Crystal record: RbZnSb (P-6m2)

This crystal was built from KZnSb (P-6m2) by replacing K by Rb.

How was it computed?
HSE06: hybrid DFT (VASP), gave the structure
G0W0@HSE06: many-body GW (VASP), at the HSE06 geometry
r2SCAN: meta-GGA DFT (VASP), relaxed for itself

Computing times, on virtual CPUs of a shared Intel Xeon server
Method | k-points | One run
HSE06 (VASP) | 6×6×5 | not given
r2SCAN (VASP) | 8×8×6 | not given
r2SCAN+D3(BJ) (GPAW) | 8×8×6 | 91 s on 2 CPUs
TASK (GPAW) | 8×8×6 | 1.8 min on 2 CPUs
SCAN0 (VASP) | 4×4×3 | not given
G0W0@HSE06 (VASP) | 4×4×3 | not given
QSGW (VASP) | 3×3×2 | not given
One run is the wall time to compute the 3-atom cell from scratch, at fixed geometry with those k-points, plus any analysis of its bands, orbitals and charges, which differs between methods. Semilocal runs correct the energies, forces and stresses of HSE06 (VASP) for a coarse k-mesh, and a single run's time leaves them out.

The G0W0@HSE06 gap is rough, as its basis and k-mesh aren't fully converged. Spin-orbit coupling is left out of the properties listed below, though the crystal holds Sb.

Where are the atoms?
The crystal is hexagonal (P-6m2). Its primitive cell in fractional coordinates:
a, b, c = 4.565, 4.565, 5.71 Å; α, β, γ = 90°, 90°, 120°
Rb 0 0 0
Zn 0.3333 0.6667 0.5
Sb 0.6667 0.3333 0.5

What is known of its stability?
At 0 K, PBEsol in the program Quantum ESPRESSO finds no imaginary vibration at the zone centre.

What does the calculation predict?
Band gap (eV): HSE06 gives 1.03, G0W0@HSE06 gives 1.33, r2SCAN gives 0.79
Formation energy (eV/atom): HSE06 gives −0.464, r2SCAN gives −0.505
Volume per atom (Å³): HSE06 gives 34.36, r2SCAN gives 33.79
Harmonic-mean electron mass (m_e): r2SCAN gives 0.073

In HSE06 the gap is indirect; the conduction edge is mainly Sb s and Zn s. QSGW tends to overestimate gaps. The self-consistent QSGW in the program VASP gives a band gap of 1.52 eV. All-electron PBEsol in the program FLEUR disagrees on the band gap, giving 0.27 eV. SCAN0 typically makes a semiconductor's gap 0.7 eV too wide. The hybrid SCAN0 in the program VASP disagrees on the band gap, giving 1.76 eV.

What has been measured?
A sample of this composition has been made, with a cell that fits P63/mmc (Owens-Baird et al., 2020).